BaSr3Sn4O8 (P1)

This crystal was derived from BaSnO2 (P21/c; itself made from BaSnS2 by substitution) by replacing 75% of the Ba by Sr in an ordered pattern.

How was it computed?
We optimised the atoms and lattice with plane-wave PBEsol in VASP. We then ran the hybrid HSE06@PBE (GPAW) on the result.

Computing times, on virtual CPUs of a shared server
Method | k-points | One run
PBEsol (VASP) | 5×2×5 | not given
HSE06@PBE (GPAW) | 3×1×3 | 2.1 min on 6 CPUs
One run is the wall time to compute the 16-atom cell from scratch, at fixed geometry with those k-points, plus any analysis of its bands, orbitals and charges, which differs between methods.

A machine-learned potential finds that this structure, once disturbed, distorts and gains at least 11 meV per atom. The HSE06@PBE k-mesh misses a band edge, which was reached by a step of 0.42 eV along the PBEsol bands.

Where are the atoms?
The crystal is triclinic (P1). Its primitive cell in POSCAR format:
BaSr3Sn4O8
1.0
5.1153 0.0202 0.1735
0.0432 10.5462 -0.0033
-0.403 -0.0032 5.2147
O Sn Sr Ba
8 4 3 1
Direct
0.4339 0.1833 0.1247
0.5541 0.6863 0.3662
0.5528 0.8208 0.8679
0.467 0.3094 0.6271
0.884 0.3675 0.2561
0.8847 0.1117 0.7669
0.1103 0.6385 0.7375
0.1087 0.8735 0.2412
0.4794 0.1189 0.7451
0.5171 0.8778 0.2534
0.5182 0.631 0.7519
0.4808 0.3728 0.2495
0.9711 0.1223 0.2508
0.0285 0.6339 0.2509
0.024 0.877 0.7504
0.9854 0.3754 0.7605

What is known of its stability?
At 0 K, the machine-learned potential SevenNet-l3i5+D3(BJ) finds no imaginary vibration in a supercell of 64 atoms.

What does the calculation predict?
Band gap (eV): PBEsol gives 1.55, HSE06@PBE gives 2.47
Formation energy (eV/atom): PBEsol gives −2.104
Volume per atom (Å³): PBEsol gives 17.63

In PBEsol the gap is indirect; the valence edge is mainly O p and Sn s.